Relaxed structures: PdCoO2

In PdCoO2, one Co atom in 7 was replaced by Be, Ca or Sc. All runs used one cell of 28 atoms, in which the atoms and the lattice relaxed.

PdCoO2 (R-3m), relaxed in HISS:
{"group": "R-3m", "cell": {"a": 2.819, "c": 17.561}, "sites": [["Co", "3a", 0, 0, 0], ["O", "6c", 0, 0, 0.3873], ["Pd", "3b", 0, 0, 0.5]]}

Be substituting for Co in PdCoO2 (R-3m), 1 in 7, relaxed in r2SCAN:
{"group": "R-3", "cell": {"a": 7.419, "c": 17.662}, "sites": [["Be", "3a", 0, 0, 0], ["Co", "18f", 0.0502, 0.8085, 0.6667], ["O", "6c", 0, 0, 0.3874], ["O", "18f", 0.0461, 0.8156, 0.0533], ["O", "18f", 0.0477, 0.8092, 0.2789], ["Pd", "3b", 0, 0, 0.5], ["Pd", "18f", 0.0474, 0.8085, 0.1657]]}

Be substituting for Co in PdCoO2 (R-3m), 1 in 7, relaxed in PBEsol:
{"group": "R-3", "cell": {"a": 7.391, "c": 17.551}, "sites": [["Be", "3a", 0, 0, 0], ["Co", "18f", 0.0503, 0.8085, 0.6667], ["O", "6c", 0, 0, 0.3873], ["O", "18f", 0.0461, 0.816, 0.0534], ["O", "18f", 0.0478, 0.8092, 0.279], ["Pd", "3b", 0, 0, 0.5], ["Pd", "18f", 0.0475, 0.8084, 0.1659]]}

Be substituting for Co in PdCoO2 (R-3m), 1 in 7, relaxed in r2SCAN+rVV10:
{"group": "R-3", "cell": {"a": 7.388, "c": 17.636}, "sites": [["Be", "3a", 0, 0, 0], ["Co", "18f", 0.0502, 0.2417, 0.6667], ["O", "6c", 0, 0, 0.3875], ["O", "18f", 0.046, 0.2302, 0.0535], ["O", "18f", 0.0478, 0.2386, 0.2787], ["Pd", "3b", 0, 0, 0.5], ["Pd", "18f", 0.0474, 0.2389, 0.1657]]}

Be substituting for Co in PdCoO2 (R-3m), 1 in 7, relaxed in HSE06:
{"group": "R-3", "cell": {"a": 7.426, "c": 17.524}, "sites": [["Be", "3a", 0, 0, 0], ["Co", "18f", 0.0501, 0.2416, 0.6667], ["O", "6c", 0, 0, 0.3876], ["O", "18f", 0.0463, 0.2315, 0.0536], ["O", "18f", 0.0478, 0.2385, 0.2787], ["Pd", "3b", 0, 0, 0.5], ["Pd", "18f", 0.0475, 0.2388, 0.1657]]}

Be substituting for Co in PdCoO2 (R-3m), 1 in 7, relaxed in HISS:
{"group": "R-3", "cell": {"a": 7.406, "c": 17.474}, "sites": [["Be", "3a", 0, 0, 0], ["Co", "18f", 0.0501, 0.2416, 0.6667], ["O", "6c", 0, 0, 0.3877], ["O", "18f", 0.0465, 0.2326, 0.0538], ["O", "18f", 0.0478, 0.2385, 0.2786], ["Pd", "3b", 0, 0, 0.5], ["Pd", "18f", 0.0475, 0.2386, 0.1657]]}

Ca substituting for Co in PdCoO2 (R-3m), 1 in 7, relaxed in r2SCAN:
{"group": "R-3", "cell": {"a": 7.628, "c": 17.845}, "sites": [["Ca", "3a", 0, 0, 0], ["Co", "18f", 0.0431, 0.811, 0.6664], ["O", "6c", 0, 0, 0.3874], ["O", "18f", 0.0455, 0.8092, 0.2799], ["O", "18f", 0.0538, 0.7815, 0.058], ["Pd", "3b", 0, 0, 0.5], ["Pd", "18f", 0.0473, 0.7967, 0.168]]}

Ca substituting for Co in PdCoO2 (R-3m), 1 in 7, relaxed in PBEsol:
{"group": "R-3", "cell": {"a": 7.592, "c": 17.735}, "sites": [["Ca", "3a", 0, 0, 0], ["Co", "18f", 0.0434, 0.2323, 0.6665], ["O", "6c", 0, 0, 0.3874], ["O", "18f", 0.0459, 0.2364, 0.2797], ["O", "18f", 0.054, 0.273, 0.058], ["Pd", "3b", 0, 0, 0.5], ["Pd", "18f", 0.0476, 0.2501, 0.168]]}

Ca substituting for Co in PdCoO2 (R-3m), 1 in 7, relaxed in r2SCAN+rVV10:
{"group": "R-3", "cell": {"a": 7.591, "c": 17.824}, "sites": [["Ca", "3a", 0, 0, 0], ["Co", "18f", 0.0431, 0.8109, 0.6664], ["O", "6c", 0, 0, 0.3876], ["O", "18f", 0.0454, 0.8093, 0.2798], ["O", "18f", 0.0538, 0.7815, 0.0582], ["Pd", "3b", 0, 0, 0.5], ["Pd", "18f", 0.0472, 0.7975, 0.1681]]}

Ca substituting for Co in PdCoO2 (R-3m), 1 in 7, relaxed in HSE06:
{"group": "R-3", "cell": {"a": 7.645, "c": 17.703}, "sites": [["Ca", "3a", 0, 0, 0], ["Co", "18f", 0.0426, 0.811, 0.6664], ["O", "6c", 0, 0, 0.3877], ["O", "18f", 0.0453, 0.8089, 0.28], ["O", "18f", 0.0539, 0.7816, 0.0581], ["Pd", "3b", 0, 0, 0.5], ["Pd", "18f", 0.0477, 0.7966, 0.168]]}

Ca substituting for Co in PdCoO2 (R-3m), 1 in 7, relaxed in HISS:
{"group": "R-3", "cell": {"a": 7.622, "c": 17.649}, "sites": [["Ca", "3a", 0, 0, 0], ["Co", "18f", 0.0426, 0.2317, 0.6664], ["O", "6c", 0, 0, 0.3879], ["O", "18f", 0.045, 0.2361, 0.2799], ["O", "18f", 0.0541, 0.2729, 0.0582], ["Pd", "3b", 0, 0, 0.5], ["Pd", "18f", 0.0475, 0.25, 0.168]]}

Sc substituting for Co in PdCoO2 (R-3m), 1 in 7, relaxed in r2SCAN:
{"group": "R-3", "cell": {"a": 7.566, "c": 17.884}, "sites": [["Co", "18f", 0.0446, 0.8107, 0.6664], ["O", "6c", 0, 0, 0.3876], ["O", "18f", 0.0466, 0.8098, 0.2801], ["O", "18f", 0.0507, 0.7944, 0.0569], ["Pd", "3b", 0, 0, 0.5], ["Pd", "18f", 0.0475, 0.8028, 0.1683], ["Sc", "3a", 0, 0, 0]]}

Sc substituting for Co in PdCoO2 (R-3m), 1 in 7, relaxed in PBEsol:
{"group": "R-3", "cell": {"a": 7.523, "c": 17.784}, "sites": [["Co", "18f", 0.045, 0.8108, 0.6663], ["O", "6c", 0, 0, 0.3878], ["O", "18f", 0.0469, 0.8099, 0.28], ["O", "18f", 0.0506, 0.7939, 0.0574], ["Pd", "3b", 0, 0, 0.5], ["Pd", "18f", 0.0475, 0.8026, 0.1684], ["Sc", "3a", 0, 0, 0]]}

Sc substituting for Co in PdCoO2 (R-3m), 1 in 7, relaxed in r2SCAN+rVV10:
{"group": "R-3", "cell": {"a": 7.532, "c": 17.861}, "sites": [["Co", "18f", 0.0446, 0.8107, 0.6664], ["O", "6c", 0, 0, 0.3878], ["O", "18f", 0.0466, 0.8098, 0.2799], ["O", "18f", 0.0507, 0.7943, 0.0571], ["Pd", "3b", 0, 0, 0.5], ["Pd", "18f", 0.0474, 0.803, 0.1683], ["Sc", "3a", 0, 0, 0]]}

Sc substituting for Co in PdCoO2 (R-3m), 1 in 7, relaxed in HSE06:
{"group": "R-3", "cell": {"a": 7.582, "c": 17.727}, "sites": [["Co", "18f", 0.0442, 0.2335, 0.6665], ["O", "6c", 0, 0, 0.3875], ["O", "18f", 0.0465, 0.2369, 0.28], ["O", "18f", 0.0509, 0.2566, 0.0565], ["Pd", "3b", 0, 0, 0.5], ["Pd", "18f", 0.0477, 0.2445, 0.168], ["Sc", "3a", 0, 0, 0]]}

Sc substituting for Co in PdCoO2 (R-3m), 1 in 7, relaxed in HISS:
{"group": "R-3", "cell": {"a": 7.562, "c": 17.673}, "sites": [["Co", "18f", 0.044, 0.8107, 0.6665], ["O", "6c", 0, 0, 0.3875], ["O", "18f", 0.0464, 0.8096, 0.28], ["O", "18f", 0.0511, 0.794, 0.0564], ["Pd", "3b", 0, 0, 0.5], ["Pd", "18f", 0.0477, 0.8035, 0.1679], ["Sc", "3a", 0, 0, 0]]}
